Relaxed structures: In5Ga2P5As2

Biaxial strain was applied to In5Ga2P5As2 in the (0001) plane. Positive strain is tensile. Indices refer to the conventional cell of the ordered crystal (R3m). The atoms and the rest of the lattice relaxed, so that the only stress is the imposed one.

In5Ga2P5As2 (R3m), relaxed in PBEsol:
{"group": "R3m", "cell": {"a": 4.111, "c": 70.638}, "sites": [["As", "3a", 0, 0, 0.2516], ["As", "3a", 0, 0, 0.8186], ["Ga", "3a", 0, 0, 0.001], ["Ga", "3a", 0, 0, 0.1409], ["In", "3a", 0, 0, 0.2887], ["In", "3a", 0, 0, 0.4286], ["In", "3a", 0, 0, 0.5708], ["In", "3a", 0, 0, 0.7135], ["In", "3a", 0, 0, 0.8558], ["P", "3a", 0, 0, 0.1076], ["P", "3a", 0, 0, 0.3927], ["P", "3a", 0, 0, 0.535], ["P", "3a", 0, 0, 0.6774], ["P", "3a", 0, 0, 0.9677]]}

In5Ga2P5As2 (R3m), relaxed in r2SCAN:
{"group": "R3m", "cell": {"a": 4.127, "c": 70.941}, "sites": [["As", "3a", 0, 0, 0.1814], ["As", "3a", 0, 0, 0.7484], ["Ga", "3a", 0, 0, 0.8591], ["Ga", "3a", 0, 0, 0.9991], ["In", "3a", 0, 0, 0.1442], ["In", "3a", 0, 0, 0.2864], ["In", "3a", 0, 0, 0.4291], ["In", "3a", 0, 0, 0.5714], ["In", "3a", 0, 0, 0.7114], ["P", "3a", 0, 0, 0.0324], ["P", "3a", 0, 0, 0.3226], ["P", "3a", 0, 0, 0.465], ["P", "3a", 0, 0, 0.6073], ["P", "3a", 0, 0, 0.8923]]}

In5Ga2P5As2 (R3m), relaxed in r2SCAN+D3(BJ)-ATM:
{"group": "R3m", "cell": {"a": 4.111, "c": 70.694}, "sites": [["As", "3a", 0, 0, 0.1814], ["As", "3a", 0, 0, 0.7484], ["Ga", "3a", 0, 0, 0.859], ["Ga", "3a", 0, 0, 0.999], ["In", "3a", 0, 0, 0.1442], ["In", "3a", 0, 0, 0.2865], ["In", "3a", 0, 0, 0.4291], ["In", "3a", 0, 0, 0.5714], ["In", "3a", 0, 0, 0.7114], ["P", "3a", 0, 0, 0.0323], ["P", "3a", 0, 0, 0.3226], ["P", "3a", 0, 0, 0.465], ["P", "3a", 0, 0, 0.6073], ["P", "3a", 0, 0, 0.8923]]}

In5Ga2P5As2 (R3m), -1.5% biaxial strain in the (0001) plane, relaxed in HSE06:
{"group": "R3m", "cell": {"a": 4.065, "c": 71.529}, "sites": [["As", "3a", 0, 0, 0.2518], ["As", "3a", 0, 0, 0.8188], ["Ga", "3a", 0, 0, 0.0009], ["Ga", "3a", 0, 0, 0.1408], ["In", "3a", 0, 0, 0.2884], ["In", "3a", 0, 0, 0.4284], ["In", "3a", 0, 0, 0.5707], ["In", "3a", 0, 0, 0.7134], ["In", "3a", 0, 0, 0.8557], ["P", "3a", 0, 0, 0.1078], ["P", "3a", 0, 0, 0.3928], ["P", "3a", 0, 0, 0.5351], ["P", "3a", 0, 0, 0.6776], ["P", "3a", 0, 0, 0.9678]]}

In5Ga2P5As2 (R3m), -1.5% biaxial strain in the (0001) plane, relaxed in PBEsol:
{"group": "R3m", "cell": {"a": 4.05, "c": 71.258}, "sites": [["As", "3a", 0, 0, 0.1813], ["As", "3a", 0, 0, 0.7481], ["Ga", "3a", 0, 0, 0.8592], ["Ga", "3a", 0, 0, 0.999], ["In", "3a", 0, 0, 0.1444], ["In", "3a", 0, 0, 0.2867], ["In", "3a", 0, 0, 0.4294], ["In", "3a", 0, 0, 0.5716], ["In", "3a", 0, 0, 0.7115], ["P", "3a", 0, 0, 0.0321], ["P", "3a", 0, 0, 0.3224], ["P", "3a", 0, 0, 0.4649], ["P", "3a", 0, 0, 0.6072], ["P", "3a", 0, 0, 0.8922]]}

In5Ga2P5As2 (R3m), -1.5% biaxial strain in the (0001) plane, relaxed in r2SCAN:
{"group": "R3m", "cell": {"a": 4.065, "c": 71.525}, "sites": [["As", "3a", 0, 0, 0.1813], ["As", "3a", 0, 0, 0.7482], ["Ga", "3a", 0, 0, 0.8592], ["Ga", "3a", 0, 0, 0.9991], ["In", "3a", 0, 0, 0.1444], ["In", "3a", 0, 0, 0.2867], ["In", "3a", 0, 0, 0.4293], ["In", "3a", 0, 0, 0.5716], ["In", "3a", 0, 0, 0.7115], ["P", "3a", 0, 0, 0.0321], ["P", "3a", 0, 0, 0.3225], ["P", "3a", 0, 0, 0.4649], ["P", "3a", 0, 0, 0.6071], ["P", "3a", 0, 0, 0.8921]]}

In5Ga2P5As2 (R3m), -1.5% biaxial strain in the (0001) plane, relaxed in r2SCAN+D3(BJ)-ATM:
{"group": "R3m", "cell": {"a": 4.05, "c": 71.291}, "sites": [["As", "3a", 0, 0, 0.2519], ["As", "3a", 0, 0, 0.8187], ["Ga", "3a", 0, 0, 0.0009], ["Ga", "3a", 0, 0, 0.1408], ["In", "3a", 0, 0, 0.2885], ["In", "3a", 0, 0, 0.4284], ["In", "3a", 0, 0, 0.5706], ["In", "3a", 0, 0, 0.7133], ["In", "3a", 0, 0, 0.8555], ["P", "3a", 0, 0, 0.1079], ["P", "3a", 0, 0, 0.3929], ["P", "3a", 0, 0, 0.5351], ["P", "3a", 0, 0, 0.6775], ["P", "3a", 0, 0, 0.9679]]}

In5Ga2P5As2 (R3m), -0.75% biaxial strain in the (0001) plane, relaxed in HSE06:
{"group": "R3m", "cell": {"a": 4.096, "c": 71.236}, "sites": [["As", "3a", 0, 0, 0.2517], ["As", "3a", 0, 0, 0.8187], ["Ga", "3a", 0, 0, 0.0009], ["Ga", "3a", 0, 0, 0.1409], ["In", "3a", 0, 0, 0.2885], ["In", "3a", 0, 0, 0.4285], ["In", "3a", 0, 0, 0.5708], ["In", "3a", 0, 0, 0.7135], ["In", "3a", 0, 0, 0.8558], ["P", "3a", 0, 0, 0.1077], ["P", "3a", 0, 0, 0.3928], ["P", "3a", 0, 0, 0.5351], ["P", "3a", 0, 0, 0.6775], ["P", "3a", 0, 0, 0.9677]]}

In5Ga2P5As2 (R3m), -0.75% biaxial strain in the (0001) plane, relaxed in PBEsol:
{"group": "R3m", "cell": {"a": 4.08, "c": 70.944}, "sites": [["As", "3a", 0, 0, 0.2517], ["As", "3a", 0, 0, 0.8186], ["Ga", "3a", 0, 0, 0.001], ["Ga", "3a", 0, 0, 0.1409], ["In", "3a", 0, 0, 0.2886], ["In", "3a", 0, 0, 0.4285], ["In", "3a", 0, 0, 0.5707], ["In", "3a", 0, 0, 0.7134], ["In", "3a", 0, 0, 0.8557], ["P", "3a", 0, 0, 0.1077], ["P", "3a", 0, 0, 0.3927], ["P", "3a", 0, 0, 0.535], ["P", "3a", 0, 0, 0.6775], ["P", "3a", 0, 0, 0.9678]]}

In5Ga2P5As2 (R3m), -0.75% biaxial strain in the (0001) plane, relaxed in r2SCAN:
{"group": "R3m", "cell": {"a": 4.096, "c": 71.23}, "sites": [["As", "3a", 0, 0, 0.1814], ["As", "3a", 0, 0, 0.7483], ["Ga", "3a", 0, 0, 0.8591], ["Ga", "3a", 0, 0, 0.9991], ["In", "3a", 0, 0, 0.1443], ["In", "3a", 0, 0, 0.2866], ["In", "3a", 0, 0, 0.4292], ["In", "3a", 0, 0, 0.5715], ["In", "3a", 0, 0, 0.7114], ["P", "3a", 0, 0, 0.0322], ["P", "3a", 0, 0, 0.3225], ["P", "3a", 0, 0, 0.4649], ["P", "3a", 0, 0, 0.6072], ["P", "3a", 0, 0, 0.8922]]}

In5Ga2P5As2 (R3m), -0.75% biaxial strain in the (0001) plane, relaxed in r2SCAN+D3(BJ)-ATM:
{"group": "R3m", "cell": {"a": 4.08, "c": 70.99}, "sites": [["As", "3a", 0, 0, 0.1814], ["As", "3a", 0, 0, 0.7483], ["Ga", "3a", 0, 0, 0.8591], ["Ga", "3a", 0, 0, 0.9991], ["In", "3a", 0, 0, 0.1443], ["In", "3a", 0, 0, 0.2866], ["In", "3a", 0, 0, 0.4293], ["In", "3a", 0, 0, 0.5715], ["In", "3a", 0, 0, 0.7114], ["P", "3a", 0, 0, 0.0322], ["P", "3a", 0, 0, 0.3225], ["P", "3a", 0, 0, 0.465], ["P", "3a", 0, 0, 0.6072], ["P", "3a", 0, 0, 0.8922]]}

In5Ga2P5As2 (R3m), +0.75% biaxial strain in the (0001) plane, relaxed in HSE06:
{"group": "R3m", "cell": {"a": 4.158, "c": 70.673}, "sites": [["As", "3a", 0, 0, 0.2515], ["As", "3a", 0, 0, 0.8186], ["Ga", "3a", 0, 0, 0.001], ["Ga", "3a", 0, 0, 0.141], ["In", "3a", 0, 0, 0.2887], ["In", "3a", 0, 0, 0.4287], ["In", "3a", 0, 0, 0.571], ["In", "3a", 0, 0, 0.7137], ["In", "3a", 0, 0, 0.856], ["P", "3a", 0, 0, 0.1075], ["P", "3a", 0, 0, 0.3926], ["P", "3a", 0, 0, 0.5349], ["P", "3a", 0, 0, 0.6774], ["P", "3a", 0, 0, 0.9674]]}

In5Ga2P5As2 (R3m), +0.75% biaxial strain in the (0001) plane, relaxed in PBEsol:
{"group": "R3m", "cell": {"a": 4.142, "c": 70.339}, "sites": [["As", "3a", 0, 0, 0.1815], ["As", "3a", 0, 0, 0.7485], ["Ga", "3a", 0, 0, 0.859], ["Ga", "3a", 0, 0, 0.9989], ["In", "3a", 0, 0, 0.144], ["In", "3a", 0, 0, 0.2863], ["In", "3a", 0, 0, 0.429], ["In", "3a", 0, 0, 0.5713], ["In", "3a", 0, 0, 0.7112], ["P", "3a", 0, 0, 0.0324], ["P", "3a", 0, 0, 0.3226], ["P", "3a", 0, 0, 0.4651], ["P", "3a", 0, 0, 0.6074], ["P", "3a", 0, 0, 0.8925]]}

In5Ga2P5As2 (R3m), +0.75% biaxial strain in the (0001) plane, relaxed in r2SCAN:
{"group": "R3m", "cell": {"a": 4.158, "c": 70.658}, "sites": [["As", "3a", 0, 0, 0.1815], ["As", "3a", 0, 0, 0.7485], ["Ga", "3a", 0, 0, 0.859], ["Ga", "3a", 0, 0, 0.9991], ["In", "3a", 0, 0, 0.144], ["In", "3a", 0, 0, 0.2863], ["In", "3a", 0, 0, 0.429], ["In", "3a", 0, 0, 0.5713], ["In", "3a", 0, 0, 0.7113], ["P", "3a", 0, 0, 0.0325], ["P", "3a", 0, 0, 0.3226], ["P", "3a", 0, 0, 0.4651], ["P", "3a", 0, 0, 0.6074], ["P", "3a", 0, 0, 0.8924]]}

In5Ga2P5As2 (R3m), +0.75% biaxial strain in the (0001) plane, relaxed in r2SCAN+D3(BJ)-ATM:
{"group": "R3m", "cell": {"a": 4.142, "c": 70.404}, "sites": [["As", "3a", 0, 0, 0.2515], ["As", "3a", 0, 0, 0.8185], ["Ga", "3a", 0, 0, 0.001], ["Ga", "3a", 0, 0, 0.141], ["In", "3a", 0, 0, 0.2887], ["In", "3a", 0, 0, 0.4287], ["In", "3a", 0, 0, 0.571], ["In", "3a", 0, 0, 0.7136], ["In", "3a", 0, 0, 0.8559], ["P", "3a", 0, 0, 0.1076], ["P", "3a", 0, 0, 0.3926], ["P", "3a", 0, 0, 0.5349], ["P", "3a", 0, 0, 0.6774], ["P", "3a", 0, 0, 0.9675]]}

In5Ga2P5As2 (R3m), +1.5% biaxial strain in the (0001) plane, relaxed in HSE06:
{"group": "R3m", "cell": {"a": 4.189, "c": 70.403}, "sites": [["As", "3a", 0, 0, 0.2514], ["As", "3a", 0, 0, 0.8186], ["Ga", "3a", 0, 0, 0.001], ["Ga", "3a", 0, 0, 0.141], ["In", "3a", 0, 0, 0.2888], ["In", "3a", 0, 0, 0.4288], ["In", "3a", 0, 0, 0.5711], ["In", "3a", 0, 0, 0.7138], ["In", "3a", 0, 0, 0.8561], ["P", "3a", 0, 0, 0.1074], ["P", "3a", 0, 0, 0.3925], ["P", "3a", 0, 0, 0.5349], ["P", "3a", 0, 0, 0.6774], ["P", "3a", 0, 0, 0.9673]]}

In5Ga2P5As2 (R3m), +1.5% biaxial strain in the (0001) plane, relaxed in PBEsol:
{"group": "R3m", "cell": {"a": 4.173, "c": 70.045}, "sites": [["As", "3a", 0, 0, 0.1816], ["As", "3a", 0, 0, 0.7486], ["Ga", "3a", 0, 0, 0.8589], ["Ga", "3a", 0, 0, 0.9989], ["In", "3a", 0, 0, 0.1439], ["In", "3a", 0, 0, 0.2862], ["In", "3a", 0, 0, 0.4289], ["In", "3a", 0, 0, 0.5712], ["In", "3a", 0, 0, 0.7112], ["P", "3a", 0, 0, 0.0326], ["P", "3a", 0, 0, 0.3227], ["P", "3a", 0, 0, 0.4652], ["P", "3a", 0, 0, 0.6075], ["P", "3a", 0, 0, 0.8926]]}

In5Ga2P5As2 (R3m), +1.5% biaxial strain in the (0001) plane, relaxed in r2SCAN:
{"group": "R3m", "cell": {"a": 4.189, "c": 70.381}, "sites": [["As", "3a", 0, 0, 0.2514], ["As", "3a", 0, 0, 0.8185], ["Ga", "3a", 0, 0, 0.001], ["Ga", "3a", 0, 0, 0.141], ["In", "3a", 0, 0, 0.2888], ["In", "3a", 0, 0, 0.4288], ["In", "3a", 0, 0, 0.5711], ["In", "3a", 0, 0, 0.7138], ["In", "3a", 0, 0, 0.8561], ["P", "3a", 0, 0, 0.1075], ["P", "3a", 0, 0, 0.3925], ["P", "3a", 0, 0, 0.5348], ["P", "3a", 0, 0, 0.6773], ["P", "3a", 0, 0, 0.9674]]}

In5Ga2P5As2 (R3m), +1.5% biaxial strain in the (0001) plane, relaxed in r2SCAN+D3(BJ)-ATM:
{"group": "R3m", "cell": {"a": 4.173, "c": 70.121}, "sites": [["As", "3a", 0, 0, 0.1815], ["As", "3a", 0, 0, 0.7486], ["Ga", "3a", 0, 0, 0.8589], ["Ga", "3a", 0, 0, 0.999], ["In", "3a", 0, 0, 0.1439], ["In", "3a", 0, 0, 0.2862], ["In", "3a", 0, 0, 0.4289], ["In", "3a", 0, 0, 0.5712], ["In", "3a", 0, 0, 0.7112], ["P", "3a", 0, 0, 0.0326], ["P", "3a", 0, 0, 0.3227], ["P", "3a", 0, 0, 0.4652], ["P", "3a", 0, 0, 0.6075], ["P", "3a", 0, 0, 0.8925]]}

In5Ga2P5As2 (R3m), +1.5% biaxial strain in the (0001) plane, other dimensions held, relaxed in HSE06:
{"group": "R3m", "cell": {"a": 4.189, "c": 70.951}, "sites": [["As", "3a", 0, 0, 0.2514], ["As", "3a", 0, 0, 0.8186], ["Ga", "3a", 0, 0, 0.0009], ["Ga", "3a", 0, 0, 0.141], ["In", "3a", 0, 0, 0.2887], ["In", "3a", 0, 0, 0.4287], ["In", "3a", 0, 0, 0.571], ["In", "3a", 0, 0, 0.7137], ["In", "3a", 0, 0, 0.8561], ["P", "3a", 0, 0, 0.1075], ["P", "3a", 0, 0, 0.3926], ["P", "3a", 0, 0, 0.5349], ["P", "3a", 0, 0, 0.6775], ["P", "3a", 0, 0, 0.9674]]}

In5Ga2P5As2 (R3m), +1.5% biaxial strain in the (0001) plane, other dimensions held, relaxed in PBEsol:
{"group": "R3m", "cell": {"a": 4.173, "c": 70.638}, "sites": [["As", "3a", 0, 0, 0.1815], ["As", "3a", 0, 0, 0.7485], ["Ga", "3a", 0, 0, 0.859], ["Ga", "3a", 0, 0, 0.999], ["In", "3a", 0, 0, 0.144], ["In", "3a", 0, 0, 0.2863], ["In", "3a", 0, 0, 0.429], ["In", "3a", 0, 0, 0.5713], ["In", "3a", 0, 0, 0.7112], ["P", "3a", 0, 0, 0.0325], ["P", "3a", 0, 0, 0.3226], ["P", "3a", 0, 0, 0.4651], ["P", "3a", 0, 0, 0.6075], ["P", "3a", 0, 0, 0.8925]]}

In5Ga2P5As2 (R3m), +1.5% biaxial strain in the (0001) plane, other dimensions held, relaxed in r2SCAN:
{"group": "R3m", "cell": {"a": 4.189, "c": 70.942}, "sites": [["As", "3a", 0, 0, 0.2514], ["As", "3a", 0, 0, 0.8185], ["Ga", "3a", 0, 0, 0.0009], ["Ga", "3a", 0, 0, 0.141], ["In", "3a", 0, 0, 0.2887], ["In", "3a", 0, 0, 0.4288], ["In", "3a", 0, 0, 0.571], ["In", "3a", 0, 0, 0.7137], ["In", "3a", 0, 0, 0.856], ["P", "3a", 0, 0, 0.1076], ["P", "3a", 0, 0, 0.3926], ["P", "3a", 0, 0, 0.5349], ["P", "3a", 0, 0, 0.6774], ["P", "3a", 0, 0, 0.9675]]}

In5Ga2P5As2 (R3m), +1.5% biaxial strain in the (0001) plane, other dimensions held, relaxed in r2SCAN+D3(BJ)-ATM:
{"group": "R3m", "cell": {"a": 4.173, "c": 70.695}, "sites": [["As", "3a", 0, 0, 0.1815], ["As", "3a", 0, 0, 0.7485], ["Ga", "3a", 0, 0, 0.859], ["Ga", "3a", 0, 0, 0.9991], ["In", "3a", 0, 0, 0.144], ["In", "3a", 0, 0, 0.2863], ["In", "3a", 0, 0, 0.429], ["In", "3a", 0, 0, 0.5712], ["In", "3a", 0, 0, 0.7113], ["P", "3a", 0, 0, 0.0325], ["P", "3a", 0, 0, 0.3226], ["P", "3a", 0, 0, 0.4651], ["P", "3a", 0, 0, 0.6074], ["P", "3a", 0, 0, 0.8924]]}
